Hf2Ta2TiSe10 (P3m1)

The starting structure is that of HfSe2 (P-3m1), with 2/5 of the Hf replaced by Ta and 1/5 of the Hf replaced by Ti in one ordered arrangement.

The geometry is from PBE+D3(BJ) (VASP, 450 eV cutoff) under symmetry constraints.

Computing times, on virtual CPUs of a shared server
Method | k-points | One run
PBE+D3(BJ) (VASP) | 10×10×1 | 4.5 min on 2 CPUs
One run is the wall time to compute the 15-atom cell from scratch, at fixed geometry with those k-points, plus any analysis of its bands, orbitals and charges, which differs between methods.

The density of states is a broadened average over interpolated bands, and can be 20% or more from the value at the Fermi level itself. The k-mesh alone can make changes of about 3% in the density of states, so its trend here is hardly resolved.

Trigonal, P3m1 (No. 156), with a = 3.558 Å, c = 30.245 Å
Ti 1a (0, 0, 0.4009)
Se 1c (2/3, 1/3, 0.1477), 1b (1/3, 2/3, 0.0542), 1c (2/3, 1/3, 0.3506), 1b (1/3, 2/3, 0.2571), 1c (2/3, 1/3, 0.5434), 1b (1/3, 2/3, 0.4515), 1c (2/3, 1/3, 0.7442), 1b (1/3, 2/3, 0.6505), 1c (2/3, 1/3, 0.9472), 1b (1/3, 2/3, 0.8536)
Hf 1a (0, 0, 0.2025), 1a (0, 0, 0.7989)
Ta 1a (0, 0, 0.0007), 1a (0, 0, 0.5969)

Method | Formation energy (eV/atom) | Volume per atom (Å³) | Density of states within 0.4 eV of E_F (states/eV per atom)
PBE+D3(BJ) | −1.050 | 22.10 | 0.36

It has no band gap in PBE+D3(BJ), and the states at the Fermi level are mainly Ta d and Se p.